Relaxed structures: Fe7Co

In Fe7Co, one Fe atom in 28 (site 1 of 4) was replaced by Al, Cr or Ru. All runs used one cell of 32 atoms, in which the atoms and the lattice relaxed.

Al substituting for Fe (site 1 of 4) in Fe7Co (P4/mmm), 1 in 28, spin-polarized, relaxed in PBEsol:
{"group": "I4/mmm", "cell": {"a": 7.924, "c": 11.217}, "sites": [["Al", "2a", 0, 0, 0], ["Co", "8f", 0.25, 0.25, 0.25], ["Fe", "2b", 0, 0, 0.5], ["Fe", "4c", 0, 0.5, 0], ["Fe", "4d", 0, 0.5, 0.25], ["Fe", "4e", 0, 0, 0.2478], ["Fe", "8h", 0.2479, 0.2479, 0], ["Fe", "16n", 0, 0.2489, 0.3753], ["Fe", "16n", 0, 0.2545, 0.1271]]}

Cr substituting for Fe (site 1 of 4) in Fe7Co (P4/mmm), 1 in 28, spin-polarized, relaxed in PBEsol (doubtful):
{"group": "I4/mmm", "cell": {"a": 7.918, "c": 11.197}, "sites": [["Co", "8f", 0.25, 0.25, 0.25], ["Cr", "2a", 0, 0, 0], ["Fe", "2b", 0, 0, 0.5], ["Fe", "4c", 0, 0.5, 0], ["Fe", "4d", 0, 0.5, 0.25], ["Fe", "4e", 0, 0, 0.2499], ["Fe", "8h", 0.2499, 0.2499, 0], ["Fe", "16n", 0, 0.2496, 0.125], ["Fe", "16n", 0, 0.2496, 0.3748]]}

Ru substituting for Fe (site 1 of 4) in Fe7Co (P4/mmm), 1 in 28, spin-polarized, relaxed in PBEsol:
{"group": "I4/mmm", "cell": {"a": 7.942, "c": 11.238}, "sites": [["Co", "8f", 0.25, 0.25, 0.25], ["Fe", "2b", 0, 0, 0.5], ["Fe", "4c", 0, 0.5, 0], ["Fe", "4d", 0, 0.5, 0.25], ["Fe", "4e", 0, 0, 0.2505], ["Fe", "8h", 0.2495, 0.2495, 0.5], ["Fe", "16n", 0, 0.2493, 0.3749], ["Fe", "16n", 0, 0.2532, 0.1269], ["Ru", "2a", 0, 0, 0]]}
